Relaxed structures: Ga2Al2Se3S

Hydrostatic pressure was applied to Ga2Al2Se3S. The atoms and the lattice relaxed at each pressure.

Ga2Al2Se3S (P3m1), at 1.5 GPa, relaxed in PBE+D3(BJ):
{"group": "P3m1", "cell": {"a": 3.674, "c": 31.094}, "sites": [["Al", "1a", 0, 0, 0.4571], ["Al", "1a", 0, 0, 0.539], ["Al", "1c", "2/3", "1/3", 0.7128], ["Al", "1c", "2/3", "1/3", 0.7948], ["Ga", "1a", 0, 0, 0.0392], ["Ga", "1a", 0, 0, 0.9613], ["Ga", "1b", "1/3", "2/3", 0.2126], ["Ga", "1b", "1/3", "2/3", 0.2906], ["S", "1a", 0, 0, 0.8268], ["S", "1b", "1/3", "2/3", 0.4251], ["Se", "1a", 0, 0, 0.1737], ["Se", "1a", 0, 0, 0.3295], ["Se", "1a", 0, 0, 0.6746], ["Se", "1b", "1/3", "2/3", 0.5773], ["Se", "1c", "2/3", "1/3", 0.0783], ["Se", "1c", "2/3", "1/3", 0.9224]]}

Ga2Al2Se3S (P3m1), at 3 GPa, relaxed in PBE+D3(BJ):
{"group": "P3m1", "cell": {"a": 3.645, "c": 30.582}, "sites": [["Al", "1a", 0, 0, 0.4566], ["Al", "1a", 0, 0, 0.5395], ["Al", "1c", "2/3", "1/3", 0.7123], ["Al", "1c", "2/3", "1/3", 0.7952], ["Ga", "1a", 0, 0, 0.0397], ["Ga", "1a", 0, 0, 0.9609], ["Ga", "1b", "1/3", "2/3", 0.2122], ["Ga", "1b", "1/3", "2/3", 0.291], ["S", "1a", 0, 0, 0.8279], ["S", "1b", "1/3", "2/3", 0.4239], ["Se", "1a", 0, 0, 0.1725], ["Se", "1a", 0, 0, 0.3307], ["Se", "1a", 0, 0, 0.6734], ["Se", "1b", "1/3", "2/3", 0.5785], ["Se", "1c", "2/3", "1/3", 0.0795], ["Se", "1c", "2/3", "1/3", 0.9212]]}

Ga2Al2Se3S (P3m1), at 6 GPa, relaxed in PBE+D3(BJ):
{"group": "P3m1", "cell": {"a": 3.594, "c": 29.92}, "sites": [["Al", "1a", 0, 0, 0.4561], ["Al", "1a", 0, 0, 0.5399], ["Al", "1c", "2/3", "1/3", 0.7119], ["Al", "1c", "2/3", "1/3", 0.7957], ["Ga", "1a", 0, 0, 0.0401], ["Ga", "1a", 0, 0, 0.9605], ["Ga", "1b", "1/3", "2/3", 0.2118], ["Ga", "1b", "1/3", "2/3", 0.2914], ["S", "1a", 0, 0, 0.8294], ["S", "1b", "1/3", "2/3", 0.4225], ["Se", "1a", 0, 0, 0.1709], ["Se", "1a", 0, 0, 0.3323], ["Se", "1a", 0, 0, 0.6717], ["Se", "1b", "1/3", "2/3", 0.5801], ["Se", "1c", "2/3", "1/3", 0.0811], ["Se", "1c", "2/3", "1/3", 0.9196]]}
